Hexagonal Sc4C2SbAs from first principles

The starting structure is a calculated one from the Open Quantum Materials Database.

The geometry is from r2SCAN (VASP, 520 eV cutoff) under symmetry constraints. Values from PBEsol (VASP), the machine-learned potential PET-MAD-S 1.6 and vdW-DF3-opt2 (Quantum ESPRESSO) follow a separate relaxation.

Computing times, on virtual CPUs of a shared Intel Xeon server
Method | k-points | One run
r2SCAN (VASP) | 13×13×3 | not given
r2SCAN (GPAW) | 13×13×3 | 4.3 min on 8 CPUs
PBEsol (VASP) | 13×13×3 | not given
vdW-DF3-opt2 (Quantum ESPRESSO) | 13×13×3 | not given
TPSS (VASP) | 13×13×3 | not given
PET-MAD-S 1.6 | n/a | under 1 s on 1 CPU
One run is the wall time to compute the 8-atom cell from scratch, at fixed geometry with those k-points, plus any analysis of its bands, orbitals and charges, which differs between methods.

The formation energy's elemental references include diamond-cubic C. vdW-DF3-opt2 is a nonlocal van der Waals functional of the third generation, whose exchange and kernel were fitted together to molecular dimers. The density of states is a broadened average over interpolated bands, and can be 20% or more from the value at the Fermi level itself.

data_Sc4C2SbAs
_symmetry_space_group_name_H-M 'P-6m2'
_symmetry_Int_Tables_number 187
_cell_length_a 3.428
_cell_length_b 3.428
_cell_length_c 13.587
_cell_angle_alpha 90
_cell_angle_beta 90
_cell_angle_gamma 120
loop_
_atom_site_label
_atom_site_fract_x
_atom_site_fract_y
_atom_site_fract_z
C1 0.3333 0.6667 0.2611
Sc1 0.6667 0.3333 0.3554
Sc2 0 0 0.1762
As1 0 0 0.5
Sb1 0.6667 0.3333 0

At 0 K, PET-MAD-S 1.6 finds no imaginary vibration in a supercell of 32 atoms.

Property | r2SCAN | PBEsol | PET-MAD-S 1.6 | vdW-DF3-opt2
Formation energy (eV/atom) | −0.971 | −0.848 | −0.945 | n/a
Volume per atom (Å³) | 17.28 | 16.71 | 17.15 | 16.90
Bulk modulus (GPa) | n/a | n/a | 94 | n/a
Density of states at E_F (states/eV per atom) | 0.27 | 0.29 | n/a | 0.30

It has no band gap in r2SCAN, and the states at the Fermi level are mainly Sc d and As p.